Hf3V5Zn2 (Amm2)

This crystal was modelled from Ti4Zn (I4/mmm) by replacing 37.5% of the Ti by Hf in an ordered pattern, then replacing Ti by V.

How was it computed?
Structure relaxed by PBEsol in the program VASP. Relaxed separately: the machine-learned potential PET-OMat-S.

Computing times, on virtual CPUs of a shared Intel Xeon server
Method | k-points | One run
PBEsol (VASP) | 7×7×7 | not given
PET-OMat-S | n/a | under 1 s on 1 CPU
PBEsol+DMFT (w2dynamics) | 10×8×8 | 17 min on 16 CPUs
One run is the wall time to compute the 10-atom cell from scratch, at fixed geometry with those k-points, plus any analysis of its bands, orbitals and charges, which differs between methods. DMFT's k-points and times are for primitive cells, which can have fewer atoms, and one run covers its bands and all the iterations of its loop.

The cell's proportions changed by 39% as it relaxed. The density of states is a broadened average over interpolated bands, and can be 20% or more from the value at the Fermi level itself. The spins were started parallel, and another order may lie lower.

Where are the atoms?
The crystal is orthorhombic (Amm2). Its primitive cell in POSCAR format:
Hf3V5Zn2
1.0
-2.2855 2.2855 0
-3.1064 -3.1064 0
1.5532 1.5532 11.0415
V Hf Zn
5 3 2
Direct
0 0.1947 0.3894
0.5 0.7021 0.4041
0 0.7846 0.5692
0 0.4038 0.8076
0.5 0.1101 0.2203
0.5 0.298 0.596
0.5 0.899 0.7979
0 0.602 0.204
0 0.0078 0.0156
0.5 0.4979 0.9958

What is known of its stability?
At 0 K, PET-OMat-S finds no imaginary vibration in a supercell of 80 atoms. In PBEsol it is unstable against its elements.

What does the calculation predict?
Property | PBEsol | PET-OMat-S
Formation energy (eV/atom) | 0.077 | 0.070
Spin moment per atom (μB) | 0.12 | n/a
Volume per atom (Å³) | 15.68 | 16.42
Bulk modulus (GPa) | n/a | 113
Density of states at E_F (states/eV per atom) | 1.22 | n/a

It has no band gap in PBEsol, and the states at the Fermi level are mainly V d. Dynamical mean-field theory (PBEsol+DMFT in w2dynamics; U = 4.9 eV and J = 0.64 eV on V d) describes the paramagnet at 600 K. Such results depend on U and J. The paramagnet is a metal whose quasiparticles are damped, so its mass enhancement is rough. It has a mass enhancement of 1.7 and unscreened d moments of up to 1.4 μB.